Relaxed structures: LaOsGe3

The amount of Sn in LaOsGe3 was varied, by putting it in place of one Ge atom (6-fold site) in cells of 45, 25 and 10 atoms. In each cell the atoms and the lattice relaxed.

LaOsGe3 (I4mm), relaxed in r2SCAN (our DFT code):
{"group": "I4mm", "cell": {"a": 4.452, "c": 10.177}, "sites": [["Ge", "2a", 0, 0, 0.4276], ["Ge", "4b", 0, 0.5, 0.2611], ["La", "2a", 0, 0, 0.0001], ["Os", "2a", 0, 0, 0.6604]]}

LaOsGe3 (I4mm), relaxed in optB86b-vdW (VASP):
{"group": "I4mm", "cell": {"a": 4.466, "c": 10.208}, "sites": [["Ge", "2a", 0, 0, 0.4267], ["Ge", "4b", 0, 0.5, 0.2613], ["La", "2a", 0, 0, 0.0013], ["Os", "2a", 0, 0, 0.6597]]}

LaOsGe3 (I4mm), relaxed in revTPSS (VASP):
{"group": "I4mm", "cell": {"a": 4.424, "c": 10.103}, "sites": [["Ge", "2a", 0, 0, 0.4248], ["Ge", "4b", 0, 0.5, 0.2619], ["La", "2a", 0, 0, 0.0021], ["Os", "2a", 0, 0, 0.6595]]}

LaOsGe3 (I4mm), relaxed in HSE06 (our DFT code):
{"group": "I4mm", "cell": {"a": 4.432, "c": 10.179}, "sites": [["Ge", "2a", 0, 0, 0.4286], ["Ge", "4b", 0, 0.5, 0.2606], ["La", "2a", 0, 0, 0], ["Os", "2a", 0, 0, 0.6605]]}

LaOsGe3 (I4mm), relaxed in HISS (our DFT code):
{"group": "I4mm", "cell": {"a": 4.419, "c": 10.145}, "sites": [["Ge", "2a", 0, 0, 0.4291], ["Ge", "4b", 0, 0.5, 0.2604], ["La", "2a", 0, 0, 0.9996], ["Os", "2a", 0, 0, 0.6607]]}

Sn substituting for Ge (6-fold site) in LaOsGe3 (I4mm), 3.7% Sn, relaxed in r2SCAN (our DFT code):
{"group": "Imm2", "cell": {"a": 13.345, "b": 13.44, "c": 10.224}, "sites": [["Ge", "2a", 0, 0, 0.9059], ["Ge", "2b", 0, 0.5, 0.0724], ["Ge", "4c", 0.1661, 0, 0.5718], ["Ge", "4c", 0.1683, 0.5, 0.4015], ["Ge", "4c", 0.1683, 0, 0.073], ["Ge", "4d", 0, 0.1636, 0.5701], ["Ge", "4d", 0, 0.1648, 0.0723], ["Ge", "4d", 0, 0.3322, 0.9084], ["Ge", "8e", 0.1658, 0.329, 0.574], ["Ge", "8e", 0.167, 0.3331, 0.0724], ["Ge", "8e", 0.1672, 0.1661, 0.4042], ["La", "2a", 0, 0, 0.3331], ["La", "4c", 0.1674, 0.5, 0.8363], ["La", "4d", 0, 0.3302, 0.3304], ["La", "8e", 0.1666, 0.1661, 0.8344], ["Os", "2a", 0, 0, 0.6736], ["Os", "4c", 0.167, 0.5, 0.1708], ["Os", "4d", 0, 0.3248, 0.6772], ["Os", "8e", 0.167, 0.1665, 0.1724], ["Sn", "2b", 0, 0.5, 0.5703]]}

Sn substituting for Ge (6-fold site) in LaOsGe3 (I4mm), 3.7% Sn, relaxed in PBEsol (our DFT code):
{"group": "Imm2", "cell": {"a": 13.24, "b": 13.324, "c": 10.151}, "sites": [["Ge", "2a", 0, 0, 0.908], ["Ge", "2b", 0, 0.5, 0.0717], ["Ge", "4c", 0.1661, 0, 0.5708], ["Ge", "4c", 0.1681, 0, 0.0721], ["Ge", "4c", 0.1692, 0.5, 0.4039], ["Ge", "4d", 0, 0.1636, 0.5686], ["Ge", "4d", 0, 0.1651, 0.0714], ["Ge", "4d", 0, 0.3326, 0.9106], ["Ge", "8e", 0.1659, 0.3296, 0.5728], ["Ge", "8e", 0.1671, 0.1661, 0.4063], ["Ge", "8e", 0.1672, 0.3331, 0.0716], ["La", "2a", 0, 0, 0.3319], ["La", "4c", 0.1675, 0.5, 0.8353], ["La", "4d", 0, 0.3305, 0.3295], ["La", "8e", 0.1664, 0.1663, 0.8332], ["Os", "2a", 0, 0, 0.6744], ["Os", "4c", 0.1671, 0.5, 0.1717], ["Os", "4d", 0, 0.3247, 0.6781], ["Os", "8e", 0.167, 0.1665, 0.1731], ["Sn", "2b", 0, 0.5, 0.5702]]}

Sn substituting for Ge (6-fold site) in LaOsGe3 (I4mm), 3.7% Sn, relaxed in HSE06 (our DFT code):
{"group": "Imm2", "cell": {"a": 13.29, "b": 13.385, "c": 10.226}, "sites": [["Ge", "2a", 0, 0, 0.9048], ["Ge", "2b", 0, 0.5, 0.0728], ["Ge", "4c", 0.1661, 0, 0.5722], ["Ge", "4c", 0.1683, 0.5, 0.4005], ["Ge", "4c", 0.1686, 0, 0.0737], ["Ge", "4d", 0, 0.1636, 0.5706], ["Ge", "4d", 0, 0.1647, 0.0729], ["Ge", "4d", 0, 0.3323, 0.907], ["Ge", "8e", 0.1659, 0.3288, 0.5744], ["Ge", "8e", 0.1669, 0.3331, 0.0729], ["Ge", "8e", 0.1672, 0.1661, 0.4032], ["La", "2a", 0, 0, 0.3335], ["La", "4c", 0.1673, 0.5, 0.8363], ["La", "4d", 0, 0.3302, 0.3308], ["La", "8e", 0.1667, 0.1661, 0.8347], ["Os", "2a", 0, 0, 0.6735], ["Os", "4c", 0.167, 0.5, 0.1707], ["Os", "4d", 0, 0.325, 0.6768], ["Os", "8e", 0.167, 0.1665, 0.1722], ["Sn", "2b", 0, 0.5, 0.5708]]}

Sn substituting for Ge (6-fold site) in LaOsGe3 (I4mm), 3.7% Sn, relaxed in HISS (our DFT code):
{"group": "Imm2", "cell": {"a": 13.246, "b": 13.343, "c": 10.197}, "sites": [["Ge", "2a", 0, 0, 0.9041], ["Ge", "2b", 0, 0.5, 0.0729], ["Ge", "4c", 0.1662, 0, 0.5725], ["Ge", "4c", 0.1678, 0.5, 0.3997], ["Ge", "4c", 0.1688, 0, 0.0739], ["Ge", "4d", 0, 0.1635, 0.5709], ["Ge", "4d", 0, 0.1645, 0.0732], ["Ge", "4d", 0, 0.3322, 0.9062], ["Ge", "8e", 0.1658, 0.3284, 0.5746], ["Ge", "8e", 0.1668, 0.3331, 0.0731], ["Ge", "8e", 0.1673, 0.1661, 0.4025], ["La", "2a", 0, 0, 0.334], ["La", "4c", 0.1672, 0.5, 0.8367], ["La", "4d", 0, 0.33, 0.3312], ["La", "8e", 0.1668, 0.1661, 0.8353], ["Os", "2a", 0, 0, 0.6733], ["Os", "4c", 0.1669, 0.5, 0.1705], ["Os", "4d", 0, 0.3251, 0.6765], ["Os", "8e", 0.1671, 0.1665, 0.172], ["Sn", "2b", 0, 0.5, 0.5708]]}

Sn substituting for Ge (6-fold site) in LaOsGe3 (I4mm), 6.67% Sn, relaxed in r2SCAN (our DFT code):
25
Lattice="6.6657 2.2524 -5.1281 2.2216 -6.7564 -5.1281 -2.2216 6.7564 -5.1281" pbc="T T T"
Ge 6.671 0.045 -12.948
Ge 4.444 2.252 -12.931
La 4.447 -0.027 -10.281
La 4.441 4.532 -10.281
La 0.021 -0.007 -10.221
Ge 2.202 2.251 -9.561
Ge 6.681 -2.257 -9.5
Ge 4.438 -2.297 -7.819
Ge 2.24 -0.05 -7.792
Ge 6.658 -0.049 -7.792
Ge 0.027 2.262 -7.803
Sn 4.444 2.252 -7.815
Ge 2.23 4.554 -7.792
Os 4.434 -4.525 -6.794
Os 0.01 0.021 -6.794
Os 0 4.504 -6.783
Os 4.447 -0.115 -6.735
Os 4.44 4.619 -6.735
La 2.222 -2.252 -5.113
La 2.201 2.259 -5.093
Ge 0.02 0.001 -4.432
Ge 4.428 0.005 -4.372
Ge 0 4.504 -4.409
Ge 2.195 -0.009 -2.675
Ge -0.018 2.302 -2.664

Sn substituting for Ge (6-fold site) in LaOsGe3 (I4mm), 6.67% Sn, relaxed in PBEsol (our DFT code):
25
Lattice="6.6137 2.2323 -5.0936 2.2046 -6.6969 -5.0936 -2.2046 6.6969 -5.0936" pbc="T T T"
Ge 6.62 0.045 -12.873
Ge 4.409 2.232 -12.85
La 0.019 -0.007 -10.163
La 4.414 -0.024 -10.22
La 4.405 4.489 -10.22
Ge 2.176 2.232 -9.473
Ge 6.629 -2.241 -9.416
Ge 4.403 -2.277 -7.779
Ge 2.222 -0.045 -7.752
Ge 6.607 -0.042 -7.752
Ge 0.026 2.242 -7.758
Sn 4.409 2.232 -7.763
Ge 2.212 4.507 -7.752
Os 4.399 -4.486 -6.739
Os 4.413 -0.115 -6.681
Os 0.01 0.021 -6.739
Os 0 4.465 -6.73
Os 4.406 4.58 -6.681
La 2.205 -2.232 -5.091
La 2.185 2.24 -5.069
Ge 0.029 0 -4.38
Ge 0 4.465 -4.361
Ge 4.394 0.009 -4.323
Ge 2.179 -0.009 -2.664
Ge -0.017 2.277 -2.658

Sn substituting for Ge (6-fold site) in LaOsGe3 (I4mm), 6.67% Sn, relaxed in HSE06 (our DFT code):
25
Lattice="6.6352 2.2422 -5.13 2.2121 -6.7277 -5.13 -2.2121 6.7277 -5.13" pbc="T T T"
Ge 6.642 0.043 -12.948
Ge 4.423 2.242 -12.931
La 4.426 -0.026 -10.28
La 4.421 4.511 -10.28
La 0.018 -0.008 -10.225
Ge 2.191 2.242 -9.573
Ge 6.652 -2.247 -9.517
Ge 4.417 -2.286 -7.818
Ge 2.229 -0.052 -7.792
Ge 6.629 -0.051 -7.791
Sn 4.423 2.242 -7.814
Ge 0.029 2.251 -7.8
Ge 2.218 4.536 -7.791
Os 4.414 -4.505 -6.796
Os 0.009 0.02 -6.796
Os 0 4.485 -6.785
Os 4.427 -0.111 -6.74
Os 4.42 4.596 -6.74
La 2.212 -2.243 -5.111
La 2.194 2.251 -5.095
Ge 0.021 0.001 -4.443
Ge 4.407 0.004 -4.387
Ge 0 4.485 -4.42
Ge 2.182 -0.009 -2.67
Ge -0.017 2.295 -2.662

Sn substituting for Ge (6-fold site) in LaOsGe3 (I4mm), 6.67% Sn, relaxed in HISS (our DFT code):
25
Lattice="6.6107 2.2357 -5.1158 2.2039 -6.708 -5.1158 -2.2039 6.708 -5.1158" pbc="T T T"
Ge 6.617 0.043 -12.91
Ge 4.407 2.236 -12.894
La 0.017 -0.009 -10.193
La 4.409 -0.028 -10.246
La 4.406 4.5 -10.246
Ge 2.186 2.235 -9.554
Ge 6.628 -2.24 -9.498
Ge 4.401 -2.279 -7.794
Ge 2.221 -0.058 -7.767
Ge 6.604 -0.057 -7.766
Ge 0.032 2.244 -7.777
Sn 4.407 2.236 -7.793
Ge 2.211 4.528 -7.766
Os 4.398 -4.492 -6.779
Os 0.01 0.02 -6.779
Os 0 4.472 -6.768
Os 4.411 -0.11 -6.724
Os 4.404 4.581 -6.724
La 2.204 -2.236 -5.09
La 2.187 2.245 -5.077
Ge 0.017 0.001 -4.438
Ge 4.39 0.003 -4.382
Ge 0 4.472 -4.413
Ge 2.172 -0.008 -2.661
Ge -0.017 2.294 -2.651

Sn substituting for Ge (6-fold site) in LaOsGe3 (I4mm), 16.7% Sn, relaxed in r2SCAN (our DFT code):
10
Lattice="-2.2142 -2.2891 5.189 2.2142 2.2891 5.189 -4.4359 4.5855 0" pbc="T T T"
La -4.409 4.552 0.022
Ge -2.232 2.284 0.704
Os -4.431 4.487 3.535
La -2.244 2.327 5.211
Ge -4.421 4.594 5.893
Sn -2.216 0.002 7.655
Ge -4.434 2.295 7.688
Ge -0.002 2.291 7.709
Ge -2.22 4.584 7.652
Os -2.223 2.391 8.724

Sn substituting for Ge (6-fold site) in LaOsGe3 (I4mm), 16.7% Sn, relaxed in PBEsol (our DFT code):
10
Lattice="-2.1972 -2.2675 5.1492 2.1972 2.2675 5.1492 -4.4021 4.5423 0" pbc="T T T"
La -4.374 4.516 0.01
Ge -2.226 2.259 0.723
Os -4.397 4.443 3.518
La -2.229 2.298 5.159
Ge -4.377 4.554 5.872
Sn -2.199 0.002 7.6
Ge -4.4 2.273 7.612
Ge -0.002 2.269 7.633
Ge -2.203 4.54 7.578
Os -2.206 2.37 8.667

Sn substituting for Ge (6-fold site) in LaOsGe3 (I4mm), 16.7% Sn, relaxed in optB86b-vdW (VASP):
10
Lattice="-2.2238 -2.2892 5.1946 2.2238 2.2892 5.1946 -4.4554 4.586 0" pbc="T T T"
Ge -2.248 2.276 0.721
Os -4.45 4.49 3.547
La -6.647 2.269 5.2
La -2.26 2.321 5.2
Ge -4.435 4.602 5.916
Sn -2.226 0.002 7.675
Ge -4.453 2.295 7.685
Ge -0.002 2.291 7.71
Ge -2.23 4.584 7.651
Os -2.233 2.389 8.742

Sn substituting for Ge (6-fold site) in LaOsGe3 (I4mm), 16.7% Sn, relaxed in revTPSS (VASP):
10
Lattice="-2.2023 -2.2678 5.1487 2.2023 2.2678 5.1487 -4.4117 4.5425 0" pbc="T T T"
Ge -2.23 2.258 0.732
Os -4.406 4.447 3.519
La -6.585 2.251 5.148
La -2.235 2.295 5.148
Ge -4.387 4.556 5.88
Sn -2.204 0.002 7.607
Ge -4.41 2.273 7.61
Ge -0.002 2.27 7.629
Ge -2.208 4.541 7.574
Os -2.211 2.366 8.667

Sn substituting for Ge (6-fold site) in LaOsGe3 (I4mm), 16.7% Sn, relaxed in HSE06 (our DFT code):
10
Lattice="-2.2047 -2.2801 5.1846 2.2047 2.2801 5.1846 -4.4164 4.567 0" pbc="T T T"
La -4.393 4.536 0.021
Ge -2.225 2.277 0.697
Os -4.412 4.472 3.531
La -2.232 2.314 5.205
Ge -4.399 4.574 5.881
Sn -2.206 0.002 7.654
Ge -4.415 2.285 7.684
Ge -0.002 2.282 7.703
Ge -2.21 4.565 7.653
Os -2.213 2.378 8.716

Sn substituting for Ge (6-fold site) in LaOsGe3 (I4mm), 16.7% Sn, relaxed in HISS (our DFT code):
10
Lattice="-2.1958 -2.2748 5.1697 2.1958 2.2748 5.1697 -4.3981 4.5559 0" pbc="T T T"
La -4.378 4.523 0.026
Ge -2.212 2.273 0.687
Os -4.394 4.462 3.518
La -2.219 2.311 5.196
Ge -4.385 4.56 5.857
Sn -2.197 0.002 7.631
Ge -2.201 4.554 7.636
Ge -4.396 2.28 7.665
Ge -0.002 2.276 7.684
Os -2.203 2.372 8.688
